Relaxed structures: ZnAl2Se4

One point defect at a time was put into ZnAl2Se4: Al vacancy; Al interstitial; Se interstitial. The perfect cell has 56 atoms. Its lattice was held, and the atoms relaxed.

A neutral Al vacancy in ZnAl2Se4 (P-42m), 56-atom cell, spin-polarized, relaxed in r2SCAN:
55
Lattice="0 0 11.2774 10.8992 0 5.6387 0 10.8992 5.6387" pbc="T T T"
Se 1.338 1.171 1.637
Se 4.181 0.853 3.676
Se 1.461 3.935 4.235
Zn 0.096 5.448 5.627
Zn 5.427 5.448 5.627
Zn 10.849 0.02 5.699
Se 1.432 1.414 6.975
Se 6.838 1.447 6.986
Se 3.98 4.015 7
Se 9.427 4.019 6.999
Se 1.461 6.961 7.02
Se 4.181 10.043 7.579
Al 0.036 2.726 8.436
Al 10.839 2.671 8.439
Al 2.71 5.488 8.447
Al 8.167 5.468 8.443
Al 5.41 2.728 8.451
Al 5.544 8.224 8.57
Se 1.338 9.726 9.617
Se 3.993 1.432 9.913
Se 9.343 1.474 9.909
Se 1.455 4.021 9.899
Se 6.843 4.043 9.876
Se 9.511 6.852 9.889
Se 3.979 6.951 9.898
Se 7.085 9.403 9.965
Zn 5.536 10.806 11.238
Zn 5.536 0.09 11.294
Zn 5.379 5.448 11.266
Se 7.085 1.493 12.567
Se 3.979 3.945 12.634
Se 9.511 4.044 12.644
Se 1.455 6.875 12.633
Se 9.343 9.422 12.623
Se 3.993 9.464 12.619
Se 6.843 6.853 12.657
Al 5.544 2.672 13.962
Al 2.71 5.408 14.085
Al 8.167 5.428 14.089
Al 0.036 8.17 14.096
Al 5.41 8.169 14.081
Al 10.839 8.225 14.094
Al 2.706 10.898 14.086
Al 8.133 10.898 14.086
Se 9.483 1.466 15.526
Se 6.848 3.968 15.521
Se 3.98 6.881 15.532
Se 9.427 6.877 15.534
Se 6.838 9.449 15.546
Se 1.432 9.482 15.557
Zn 10.849 10.876 16.833
Zn 10.882 5.448 16.905
Se 6.848 6.928 18.289
Se 9.483 9.43 18.283
Al 8.254 10.898 19.724

A neutral Al vacancy in ZnAl2Se4 (P-42m), 56-atom cell, spin-polarized, relaxed in PBEsol:
55
Lattice="0 0 11.1591 10.8231 0 5.5795 0 10.8231 5.5795" pbc="T T T"
Se 1.361 1.126 1.642
Se 4.131 0.844 3.649
Se 1.475 3.883 4.221
Zn 10.772 0.017 5.642
Zn 0.106 5.41 5.568
Zn 5.387 5.41 5.568
Se 1.438 1.423 6.869
Se 6.811 1.46 6.88
Se 3.928 3.966 6.895
Se 9.344 3.964 6.89
Se 1.475 6.937 6.916
Se 4.131 9.976 7.487
Al 10.769 2.646 8.349
Al 0.035 2.707 8.351
Al 5.368 2.707 8.365
Al 2.689 5.447 8.361
Al 8.11 5.426 8.353
Al 5.504 8.164 8.476
Se 1.361 9.694 9.495
Se 3.942 1.44 9.846
Se 9.256 1.488 9.838
Se 1.467 3.969 9.832
Se 6.812 3.996 9.807
Se 9.429 6.82 9.818
Se 3.923 6.927 9.826
Se 7.057 9.312 9.891
Zn 5.33 5.41 11.148
Zn 5.501 10.731 11.117
Zn 5.501 0.089 11.179
Se 7.057 1.508 12.405
Se 3.942 9.38 12.45
Se 3.923 3.893 12.47
Se 9.429 4 12.478
Se 6.812 6.824 12.489
Se 1.467 6.851 12.464
Se 9.256 9.333 12.457
Al 5.504 2.656 13.82
Al 2.689 5.373 13.935
Al 8.11 5.394 13.943
Al 0.035 8.113 13.945
Al 5.368 8.113 13.931
Al 10.769 8.174 13.947
Al 2.686 10.822 13.938
Al 8.076 10.822 13.938
Se 9.394 1.477 15.401
Se 6.822 3.923 15.396
Se 3.928 6.854 15.401
Se 9.344 6.856 15.406
Se 1.438 9.397 15.427
Se 6.811 9.36 15.416
Zn 10.808 5.41 16.728
Zn 10.772 10.803 16.654
Se 6.822 6.897 18.059
Se 9.394 9.343 18.054
Al 8.19 10.822 19.517

A neutral Al interstitial in ZnAl2Se4 (P-42m), 56-atom cell, relaxed in r2SCAN:
57
Lattice="0 0 11.2774 10.8992 0 5.6387 0 10.8992 5.6387" pbc="T T T"
Al 0.025 2.689 2.811
Se 4.17 1.279 4.184
Se 1.485 3.965 4.263
Zn 0.023 5.427 5.621
Al 3.484 1.966 6.463
Se 7.011 1.383 6.98
Se 9.495 3.965 7.002
Se 1.431 6.921 6.971
Se 4.047 9.391 7.027
Se 1.2 1.356 7.053
Se 4.093 4.25 7.053
Al 3.026 0.116 8.381
Al 5.333 2.424 8.381
Al 2.668 10.792 8.403
Al 8.178 5.371 8.457
Al 2.635 5.552 8.498
Al 5.491 8.121 8.465
Se 6.832 3.899 9.787
Se 9.45 1.429 9.882
Se 1.461 3.989 9.886
Se 9.511 6.838 9.858
Se 4.042 6.871 9.924
Se 1.455 9.392 9.912
Se 6.985 9.364 9.877
Se 4.053 1.397 10.13
Zn 5.511 5.36 11.215
Zn 0.024 5.426 11.301
Zn 5.642 10.707 11.385
Se 1.466 1.409 12.647
Se 4.04 3.984 12.647
Se 9.428 4.019 12.609
Se 6.919 6.843 12.61
Se 1.485 6.854 12.641
Se 4.066 9.337 12.618
Se 9.506 9.43 12.61
Se 6.958 1.402 12.665
Al 5.556 2.782 14.042
Al 10.796 2.815 14.137
Al 2.761 5.424 14.088
Al 8.196 5.459 14.076
Al 5.507 8.117 14.072
Al 0.079 8.171 14.096
Al 10.89 8.153 14.076
Al 8.232 10.841 14.072
Se 1.551 9.517 15.426
Se 4.021 6.899 15.521
Se 9.488 6.861 15.539
Se 6.94 9.409 15.52
Se 9.478 1.407 15.563
Se 6.957 3.995 15.551
Zn 5.568 5.557 16.791
Zn 10.792 10.78 16.791
Zn 0.09 10.838 16.854
Zn 5.541 10.808 16.976
Se 6.949 6.873 18.29
Se 9.476 9.4 18.29
Al 8.228 10.858 19.743

A neutral Al interstitial in ZnAl2Se4 (P-42m), 56-atom cell, relaxed in PBEsol:
57
Lattice="0 0 11.1591 10.8231 0 5.5795 0 10.8231 5.5795" pbc="T T T"
Al 0.031 2.668 2.787
Se 4.16 1.252 4.102
Se 1.51 3.901 4.262
Zn 0.037 5.374 5.567
Al 3.475 1.936 6.382
Se 6.969 1.41 6.873
Se 9.41 3.916 6.9
Se 1.443 6.895 6.861
Se 4.002 9.286 6.895
Se 1.178 1.326 6.988
Se 4.085 4.233 6.988
Al 2.981 0.101 8.318
Al 5.311 2.431 8.318
Al 2.642 10.7 8.284
Al 8.126 5.335 8.373
Al 2.61 5.528 8.423
Al 5.456 8.065 8.373
Se 6.815 3.856 9.737
Se 9.36 1.442 9.811
Se 1.472 3.94 9.821
Se 9.432 6.803 9.796
Se 1.468 9.303 9.835
Se 6.962 9.273 9.808
Se 3.995 6.861 9.865
Se 3.99 1.421 10.057
Zn 5.469 5.337 11.103
Zn 0.023 5.388 11.184
Zn 5.593 10.641 11.262
Se 9.339 3.969 12.441
Se 6.891 6.826 12.441
Se 9.409 9.343 12.441
Se 1.473 1.425 12.47
Se 6.948 1.409 12.474
Se 3.986 3.939 12.47
Se 1.496 6.824 12.48
Se 4.001 9.266 12.452
Al 5.535 2.77 13.864
Al 2.743 5.381 13.946
Al 8.138 5.424 13.925
Al 5.461 8.068 13.918
Al 10.811 8.097 13.925
Al 8.167 10.773 13.918
Al 10.707 2.802 14.003
Al 0.076 8.109 13.953
Se 1.556 9.42 15.317
Se 9.373 1.416 15.444
Se 6.931 3.943 15.415
Se 9.4 6.835 15.411
Se 3.97 6.875 15.391
Se 6.907 9.327 15.386
Zn 5.54 5.524 16.604
Zn 10.711 10.695 16.604
Zn 0.074 10.766 16.682
Zn 5.496 10.739 16.793
Se 6.934 6.848 18.067
Se 9.386 9.301 18.067
Al 8.17 10.779 19.532

A neutral Se interstitial in ZnAl2Se4 (P-42m), 56-atom cell, relaxed in r2SCAN:
57
Lattice="0 0 11.2774 10.8992 0 5.6387 0 10.8992 5.6387" pbc="T T T"
Al 2.74 0.099 2.792
Se 5.007 0.436 4.052
Se 3.293 2.15 4.145
Se 1.267 4.176 4.098
Zn 5.455 5.369 5.632
Se 1.465 6.878 7.012
Se 1.475 1.409 7.056
Se 7.022 1.423 7.134
Se 4.035 3.969 7.056
Al 10.856 2.7 8.343
Al 8.172 5.45 8.41
Al 5.45 8.177 8.369
Al 0.008 2.699 8.466
Al 5.481 2.705 8.506
Al 2.744 5.436 8.466
Al 0.042 8.172 8.464
Se 7.072 9.271 9.821
Se 4.029 1.414 9.911
Se 9.536 1.458 9.933
Se 1.452 3.992 9.895
Se 6.931 4.027 9.897
Se 4.028 6.928 9.856
Se 9.462 6.88 9.857
Se 1.503 9.49 9.867
Zn 5.479 5.504 11.22
Zn 0.005 5.438 11.251
Zn 10.838 5.504 11.337
Zn 0.075 10.888 11.27
Zn 5.79 10.553 11.771
Se 1.377 1.417 12.53
Se 4.027 4.067 12.53
Se 6.893 1.479 12.565
Se 1.437 6.932 12.571
Se 9.465 3.978 12.65
Se 6.908 6.878 12.682
Se 9.465 9.435 12.682
Se 4.021 9.321 12.773
Al 2.743 5.487 13.982
Al 5.345 2.704 14.069
Al 8.171 5.402 14.102
Al 2.739 10.862 14.144
Al 5.483 8.078 14.208
Al 8.264 10.86 14.208
Se 9.415 1.416 15.494
Se 6.853 3.94 15.506
Se 9.473 6.87 15.515
Se 1.416 9.412 15.536
Se 3.985 6.807 15.572
Se 6.93 9.413 15.593
Zn 5.471 10.871 16.919
Se 9.411 4.007 18.21
Se 6.886 6.861 18.224
Se 3.964 9.449 18.204
Se 9.482 9.456 18.224
Al 8.165 10.893 19.646
Al 10.893 8.17 19.688
Zn 10.839 10.864 22.498

A neutral Se interstitial in ZnAl2Se4 (P-42m), 56-atom cell, relaxed in PBEsol:
57
Lattice="0 0 11.1591 10.8231 0 5.5795 0 10.8231 5.5795" pbc="T T T"
Al 2.722 0.099 2.754
Se 4.993 0.412 3.982
Se 3.258 2.147 4.12
Se 1.273 4.133 4.087
Zn 5.418 5.337 5.576
Se 1.48 6.855 6.909
Se 1.482 1.422 6.95
Se 6.996 1.437 7.019
Se 3.984 3.923 6.95
Al 10.782 2.672 8.253
Al 8.114 5.413 8.324
Al 5.404 8.134 8.286
Al 0.005 2.678 8.383
Al 5.444 2.686 8.413
Al 2.727 5.4 8.383
Al 0.042 8.117 8.38
Se 3.98 1.426 9.838
Se 1.464 3.942 9.829
Se 6.905 3.976 9.828
Se 3.977 6.909 9.792
Se 9.378 6.85 9.792
Se 7.048 9.18 9.759
Se 1.517 9.408 9.797
Se 9.447 1.47 9.864
Zn 0.006 5.4 11.135
Zn 5.442 5.467 11.096
Zn 10.761 5.468 11.239
Zn 0.069 10.81 11.155
Zn 5.768 10.461 11.656
Se 1.392 1.428 12.357
Se 6.868 1.493 12.392
Se 3.978 4.014 12.357
Se 1.447 6.904 12.408
Se 9.374 3.926 12.489
Se 6.88 6.85 12.516
Se 9.379 9.348 12.516
Se 3.969 9.233 12.599
Al 2.734 5.447 13.832
Al 8.095 0.001 13.865
Al 5.306 2.684 13.913
Al 8.111 5.364 13.959
Al 2.72 10.785 13.993
Al 5.442 8.023 14.056
Al 8.206 10.786 14.055
Se 9.32 1.429 15.371
Se 6.821 3.889 15.377
Se 3.935 6.781 15.443
Se 9.384 6.845 15.388
Se 1.429 9.324 15.407
Se 6.902 9.326 15.461
Zn 5.433 10.795 16.739
Se 9.324 3.959 17.988
Se 6.857 6.84 18.007
Se 3.912 9.361 17.972
Se 9.388 9.372 18.007
Al 10.816 8.114 19.484
Zn 10.761 10.787 22.255
